Relaxed structures: Li3LaNb4O12

In Li3LaNb4O12, one Li atom in 6 was replaced by Zn or Ag. All runs used one cell of 40 atoms, in which the atoms and the lattice relaxed.

Li3LaNb4O12 (Im-3), relaxed in r2SCAN+SOC:
{"group": "Im-3", "cell": {"a": 7.677}, "sites": [["La", "2a", 0, 0, 0], ["Li", "6b", 0, 0, 0.5], ["Nb", "8c", 0.25, 0.25, 0.25], ["O", "24g", 0, 0.2936, 0.1872]]}

Li3LaNb4O12 (Im-3), relaxed in HSE12s+SOC:
{"group": "Im-3", "cell": {"a": 7.626}, "sites": [["La", "2a", 0, 0, 0], ["Li", "6b", 0, 0, 0.5], ["Nb", "8c", 0.25, 0.25, 0.25], ["O", "24g", 0, 0.2923, 0.1888]]}

Zn substituting for Li in Li3LaNb4O12 (Im-3), 1 in 6, relaxed in r2SCAN:
{"group": "Pmmm", "cell": {"a": 7.659, "b": 7.679, "c": 7.714}, "sites": [["La", "1a", 0, 0, 0], ["La", "1h", 0.5, 0.5, 0.5], ["Li", "1c", 0, 0, 0.5], ["Li", "1d", 0.5, 0, 0.5], ["Li", "1e", 0, 0.5, 0], ["Li", "1f", 0.5, 0.5, 0], ["Li", "1g", 0, 0.5, 0.5], ["Nb", "8A", 0.2491, 0.2506, 0.2525], ["O", "4u", 0, 0.2931, 0.1836], ["O", "4v", 0.5, 0.2058, 0.314], ["O", "4w", 0.1873, 0, 0.2937], ["O", "4x", 0.312, 0.5, 0.2066], ["O", "4y", 0.3032, 0.1811, 0], ["O", "4z", 0.2039, 0.3119, 0.5], ["Zn", "1b", 0.5, 0, 0]]}

Zn substituting for Li in Li3LaNb4O12 (Im-3), 1 in 6, relaxed in PBEsol:
{"group": "Pmmm", "cell": {"a": 7.627, "b": 7.65, "c": 7.684}, "sites": [["La", "1a", 0, 0, 0], ["La", "1h", 0.5, 0.5, 0.5], ["Li", "1c", 0, 0, 0.5], ["Li", "1d", 0.5, 0, 0.5], ["Li", "1e", 0, 0.5, 0], ["Li", "1f", 0.5, 0.5, 0], ["Li", "1g", 0, 0.5, 0.5], ["Nb", "8A", 0.2492, 0.2505, 0.2525], ["O", "4u", 0, 0.2928, 0.183], ["O", "4v", 0.5, 0.2062, 0.3147], ["O", "4w", 0.1869, 0, 0.2934], ["O", "4x", 0.3123, 0.5, 0.207], ["O", "4y", 0.3029, 0.1811, 0], ["O", "4z", 0.204, 0.3121, 0.5], ["Zn", "1b", 0.5, 0, 0]]}

Zn substituting for Li in Li3LaNb4O12 (Im-3), 1 in 6, relaxed in r2SCAN+SOC:
{"group": "Pmmm", "cell": {"a": 7.658, "b": 7.679, "c": 7.714}, "sites": [["La", "1a", 0, 0, 0], ["La", "1h", 0.5, 0.5, 0.5], ["Li", "1c", 0, 0, 0.5], ["Li", "1d", 0.5, 0, 0.5], ["Li", "1e", 0, 0.5, 0], ["Li", "1f", 0.5, 0.5, 0], ["Li", "1g", 0, 0.5, 0.5], ["Nb", "8A", 0.2491, 0.2506, 0.2525], ["O", "4u", 0, 0.2932, 0.1836], ["O", "4v", 0.5, 0.2058, 0.314], ["O", "4w", 0.1873, 0, 0.2936], ["O", "4x", 0.3119, 0.5, 0.2066], ["O", "4y", 0.3032, 0.1811, 0], ["O", "4z", 0.2039, 0.3119, 0.5], ["Zn", "1b", 0.5, 0, 0]]}

Zn substituting for Li in Li3LaNb4O12 (Im-3), 1 in 6, relaxed in HSE12s+SOC:
{"group": "Pmmm", "cell": {"a": 7.611, "b": 7.625, "c": 7.661}, "sites": [["La", "1a", 0, 0, 0], ["La", "1h", 0.5, 0.5, 0.5], ["Li", "1c", 0, 0, 0.5], ["Li", "1d", 0.5, 0, 0.5], ["Li", "1e", 0, 0.5, 0], ["Li", "1f", 0.5, 0.5, 0], ["Li", "1g", 0, 0.5, 0.5], ["Nb", "8A", 0.249, 0.2506, 0.2525], ["O", "4u", 0, 0.2923, 0.1854], ["O", "4v", 0.5, 0.2066, 0.3122], ["O", "4w", 0.1888, 0, 0.2927], ["O", "4x", 0.3106, 0.5, 0.2077], ["O", "4y", 0.3015, 0.1826, 0], ["O", "4z", 0.2051, 0.3105, 0.5], ["Zn", "1b", 0.5, 0, 0]]}

Zn substituting for Li in Li3LaNb4O12 (Im-3), 1 in 6, relaxed in HSE06:
{"group": "Pmmm", "cell": {"a": 7.635, "b": 7.652, "c": 7.689}, "sites": [["La", "1a", 0, 0, 0], ["La", "1h", 0.5, 0.5, 0.5], ["Li", "1c", 0, 0, 0.5], ["Li", "1d", 0.5, 0, 0.5], ["Li", "1e", 0, 0.5, 0], ["Li", "1f", 0.5, 0.5, 0], ["Li", "1g", 0, 0.5, 0.5], ["Nb", "8A", 0.249, 0.2506, 0.2526], ["O", "4u", 0, 0.2925, 0.1852], ["O", "4v", 0.5, 0.2065, 0.3126], ["O", "4w", 0.1886, 0, 0.2929], ["O", "4x", 0.3107, 0.5, 0.2075], ["O", "4y", 0.3017, 0.1826, 0], ["O", "4z", 0.2047, 0.3106, 0.5], ["Zn", "1b", 0.5, 0, 0]]}

Ag substituting for Li in Li3LaNb4O12 (Im-3), 1 in 6, relaxed in r2SCAN:
{"group": "Pmmm", "cell": {"a": 7.717, "b": 7.734, "c": 7.745}, "sites": [["Ag", "1e", 0, 0.5, 0], ["La", "1a", 0, 0, 0], ["La", "1h", 0.5, 0.5, 0.5], ["Li", "1b", 0.5, 0, 0], ["Li", "1c", 0, 0, 0.5], ["Li", "1d", 0.5, 0, 0.5], ["Li", "1f", 0.5, 0.5, 0], ["Li", "1g", 0, 0.5, 0.5], ["Nb", "8A", 0.2516, 0.2486, 0.2522], ["O", "4u", 0, 0.1886, 0.2899], ["O", "4v", 0.5, 0.3123, 0.2114], ["O", "4w", 0.2952, 0, 0.1944], ["O", "4x", 0.2102, 0.5, 0.3119], ["O", "4y", 0.2017, 0.2788, 0], ["O", "4z", 0.3113, 0.2072, 0.5]]}

Ag substituting for Li in Li3LaNb4O12 (Im-3), 1 in 6, relaxed in PBEsol:
{"group": "Pmmm", "cell": {"a": 7.682, "b": 7.693, "c": 7.716}, "sites": [["Ag", "1e", 0, 0.5, 0], ["La", "1a", 0, 0, 0], ["La", "1h", 0.5, 0.5, 0.5], ["Li", "1b", 0.5, 0, 0], ["Li", "1c", 0, 0, 0.5], ["Li", "1d", 0.5, 0, 0.5], ["Li", "1f", 0.5, 0.5, 0], ["Li", "1g", 0, 0.5, 0.5], ["Nb", "8A", 0.2514, 0.2488, 0.2523], ["O", "4u", 0, 0.1878, 0.2901], ["O", "4v", 0.5, 0.313, 0.2115], ["O", "4w", 0.2949, 0, 0.1929], ["O", "4x", 0.2104, 0.5, 0.3136], ["O", "4y", 0.2004, 0.2802, 0], ["O", "4z", 0.3118, 0.2068, 0.5]]}

Ag substituting for Li in Li3LaNb4O12 (Im-3), 1 in 6, relaxed in r2SCAN+SOC:
{"group": "Pmmm", "cell": {"a": 7.716, "b": 7.733, "c": 7.745}, "sites": [["Ag", "1e", 0, 0.5, 0], ["La", "1a", 0, 0, 0], ["La", "1h", 0.5, 0.5, 0.5], ["Li", "1b", 0.5, 0, 0], ["Li", "1c", 0, 0, 0.5], ["Li", "1d", 0.5, 0, 0.5], ["Li", "1f", 0.5, 0.5, 0], ["Li", "1g", 0, 0.5, 0.5], ["Nb", "8A", 0.2516, 0.2486, 0.2522], ["O", "4u", 0, 0.1886, 0.29], ["O", "4v", 0.5, 0.3124, 0.2114], ["O", "4w", 0.2951, 0, 0.1943], ["O", "4x", 0.2102, 0.5, 0.312], ["O", "4y", 0.2016, 0.2788, 0], ["O", "4z", 0.3113, 0.2072, 0.5]]}

Ag substituting for Li in Li3LaNb4O12 (Im-3), 1 in 6, relaxed in HSE12s+SOC:
{"group": "Pmmm", "cell": {"a": 7.668, "b": 7.685, "c": 7.699}, "sites": [["Ag", "1e", 0, 0.5, 0], ["La", "1a", 0, 0, 0], ["La", "1h", 0.5, 0.5, 0.5], ["Li", "1b", 0.5, 0, 0], ["Li", "1c", 0, 0, 0.5], ["Li", "1d", 0.5, 0, 0.5], ["Li", "1f", 0.5, 0.5, 0], ["Li", "1g", 0, 0.5, 0.5], ["Nb", "8A", 0.2517, 0.2485, 0.2521], ["O", "4u", 0, 0.1901, 0.2877], ["O", "4v", 0.5, 0.3108, 0.2136], ["O", "4w", 0.2944, 0, 0.1971], ["O", "4x", 0.211, 0.5, 0.3096], ["O", "4y", 0.2046, 0.2763, 0], ["O", "4z", 0.3089, 0.2093, 0.5]]}

Ag substituting for Li in Li3LaNb4O12 (Im-3), 1 in 6, relaxed in HSE06:
{"group": "Pmmm", "cell": {"a": 7.694, "b": 7.707, "c": 7.727}, "sites": [["Ag", "1e", 0, 0.5, 0], ["La", "1a", 0, 0, 0], ["La", "1h", 0.5, 0.5, 0.5], ["Li", "1b", 0.5, 0, 0], ["Li", "1c", 0, 0, 0.5], ["Li", "1d", 0.5, 0, 0.5], ["Li", "1f", 0.5, 0.5, 0], ["Li", "1g", 0, 0.5, 0.5], ["Nb", "8A", 0.2517, 0.2486, 0.2522], ["O", "4u", 0, 0.1898, 0.288], ["O", "4v", 0.5, 0.3112, 0.2135], ["O", "4w", 0.2948, 0, 0.1966], ["O", "4x", 0.2107, 0.5, 0.3103], ["O", "4y", 0.2044, 0.2768, 0], ["O", "4z", 0.3091, 0.2086, 0.5]]}
